Crystal record: ZnSiS3 (R-3)

ZnSiS3 was derived from ZnSiO3 (R-3) by replacing O by S.

Method
Our DFT code relaxed the cell in r2SCAN, with our DFT code's soft PAW datasets, plane waves to 500 eV, Gaussian smearing of 0.02 eV. A copy was also relaxed with the hybrid HSE06 (our DFT code), PBEsol (our DFT code) and the machine-learned potential SevenNet-l3i5.

Computing times, on virtual CPUs of a shared AMD EPYC server
Method | k-points | One run
r2SCAN (our DFT code) | 6×6×6 | 49 s on 1 CPU
PBEsol (our DFT code) | 6×6×6 | 28 s on 1 CPU
r2SCAN+D3(BJ)-ATM (our DFT code) | 6×6×6 | 32 s on 1 CPU
HSE06 (our DFT code) | 3×3×3 | 43 s on 1 CPU
SevenNet-l3i5 | n/a | under 1 s on 1 CPU
One run is the wall time to compute the 10-atom cell from scratch, at fixed geometry with those k-points, plus any analysis of its bands, orbitals and charges, which differs between methods. Semilocal runs correct the energies, forces and stresses of HSE06 (our DFT code) for a coarse k-mesh, and a single run's time leaves them out.

The formation energy's elemental references include the S8 molecule. The HSE06 k-mesh is coarse, which can put its gap about 0.05 eV off. A review of the runs doubts the volume per atom, band gap, bulk modulus and formation energy from LDA (SIESTA), as this method may have relaxed the cell to another structure than the given one.

Structure
The crystal is trigonal, R-3 (No. 148, hexagonal axes), with a = 5.969 Å, c = 18.019 Å. Its sites are S 18f (0.0413, 0.3300, 0.2579); Si 6c (0, 0, 0.3343); Zn 6c (0, 0, 0.0857). Zn has 3 S at 2.25 Å; Si has 6 S at 2.31 to 2.32 Å.

Properties
Band gap (eV): r2SCAN gives 2.25, HSE06 gives 3.00, PBEsol gives 1.63
Formation energy (eV/atom): r2SCAN gives −0.660, HSE06 gives −0.623, PBEsol gives −0.608, SevenNet-l3i5 gives −0.514
Volume per atom (Å³): r2SCAN gives 18.53, HSE06 gives 19.12, PBEsol gives 17.77, SevenNet-l3i5 gives 20.50
Mean static permittivity: r2SCAN gives 12.0, PBEsol gives 15.5
Bulk modulus (GPa): HSE06 gives 36, PBEsol gives 45, SevenNet-l3i5 gives 29
Harmonic-mean electron mass (m_e): r2SCAN gives 0.523, HSE06 gives 0.543, PBEsol gives 0.471
Harmonic-mean hole mass (m_e): HSE06 gives 0.51

In r2SCAN the gap is indirect; the valence edge is mainly S p; the conduction edge is mainly S p and Si s. Local-orbital LDA in the program SIESTA disagrees on the bulk modulus, giving 98 GPa.

Stability
At 0 K, r2SCAN finds no imaginary vibration at the zone centre.